Computed properties of Hf2Zr2SeS4Te3 (Pm)

This crystal was built from Hf2Zr2S5Te3 (Pm; itself made from HfS2 by substitution) by replacing 20% of the S by Se in an ordered pattern.

How was it computed?
r2SCAN+D3(BJ): meta-GGA DFT, gave the structure
HSE06+D3(BJ): hybrid DFT, relaxed for itself
rVV10: plane-wave DFT, relaxed for itself

Computing times, on virtual CPUs of a shared AMD EPYC server
Method | k-points | One run
r2SCAN+D3(BJ) | 5×8×3 | 3 min on 1 CPU
rVV10 | 5×8×3 | 2.1 min on 1 CPU
HSE06+D3(BJ) | 5×8×3 | 1.8 min on 8 CPUs
One run is the wall time to compute the 12-atom cell from scratch, at fixed geometry with those k-points, plus any analysis of its bands, orbitals and charges, which differs between methods.

The formation energy's elemental references include the S8 molecule. HSE06+D3(BJ): In tests on layered crystals, this functional made a layer's own lattice about 1% too small, and put the layers about 3% too close. HSE06+D3(BJ) tends to make a metal's bands too wide and its moments too large, so a GGA is often nearer to measurement. The density of states is a broadened average over interpolated bands, and can be 20% or more from the value at the Fermi level itself.

Where are the atoms?
The crystal is monoclinic, Pm (No. 6), with a = 6.481 Å, b = 3.735 Å, c = 13.076 Å, β = 94.7°. Its sites are Se 1b (0.252, 1/2, 0.0938); S 1a (0.787, 0, 0.1586), 1a (0.213, 0, 0.3387), 1a (0.798, 0, 0.6581), 1a (0.211, 0, 0.8447); Zr 1a (0.005, 0, 0.0029), 1a (0.008, 0, 0.4993); Te 1b (0.713, 1/2, 0.4032), 1b (0.300, 1/2, 0.5983), 1b (0.708, 1/2, 0.9045); Hf 1b (0.004, 1/2, 0.2463), 1b (0.002, 1/2, 0.7516).

What does the calculation predict?
Method | Formation energy (eV/atom) | Volume per atom (Å³) | Density of states within 0.4 eV of E_F (states/eV per atom)
r2SCAN+D3(BJ) | −1.507 | 26.29 | 0.15
HSE06+D3(BJ) | −1.490 | 24.43 | 0.11
rVV10 | −1.300 | 26.70 | 0.19

It has no band gap in r2SCAN+D3(BJ), and the states at the Fermi level are mainly Zr d and Hf d. It has none in HSE06+D3(BJ) either.

What is known of its stability?
At 0 K, r2SCAN+D3(BJ) finds it unstable, with imaginary vibration at the zone centre (down to 121i cm⁻¹).